Ti2HfSiS8 (Pmma)

Ti2HfSiS8 was modelled from SnGeO4 (Cmmm; itself made from SnO2 by substitution) by replacing Ge by Hf, then replacing O by S, then replacing Sn by Ti, then making a 2 + 2 superlattice of Hf and Si (010) planes ({110} on the underlying tetragonal axes).

We optimised the atoms and lattice with plane-wave PBEsol in VASP, keeping the symmetry. For comparison we relaxed it with the machine-learned potential PET-OMAD-S.

Computing times, on virtual CPUs of a shared server
Method | k-points | One run
PBEsol (VASP) | 9×4×2 | 3.9 min on 8 CPUs
PET-OMAD-S | n/a | under 1 s on 1 CPU
One run is the wall time to compute the 24-atom cell from scratch, at fixed geometry with those k-points, plus any analysis of its bands, orbitals and charges, which differs between methods.

A machine-learned potential finds that this structure, once disturbed, distorts and gains at least 17 meV per atom. The density of states is a broadened average over interpolated bands, and can be 20% or more from the value at the Fermi level itself. The formation energy's elemental references include the S8 molecule.

{"space_group": "Pmma (No. 51)", "abc_angstrom": [8.233, 3.411, 16.369], "angles": [90, 90, 90], "sites": [["S", "4j", 0.0484, 0.5, 0.3812], ["S", "4j", 0.5551, 0.5, 0.1361], ["S", "2e", 0.25, 0, 0.5308], ["S", "2e", 0.25, 0, 0.0151], ["S", "2e", 0.25, 0, 0.2308], ["S", "2e", 0.25, 0, 0.712], ["Si", "2f", 0.25, 0.5, 0.6209], ["Hf", "2f", 0.25, 0.5, 0.123], ["Ti", "2e", 0.25, 0, 0.3811], ["Ti", "2e", 0.75, 0, 0.1378]]}

At 0 K, PET-OMAD-S finds it unstable, with imaginary vibration at the zone centre (down to 165i cm⁻¹).

Method | Formation energy (eV/atom) | Volume per atom (Å³) | Density of states within 0.4 eV of E_F (states/eV per atom)
PBEsol | −1.080 | 19.15 | 0.16
PET-OMAD-S | −1.085 | 19.18 | n/a

It has no band gap in PBEsol, and the states at the Fermi level are mainly S p and Ti d.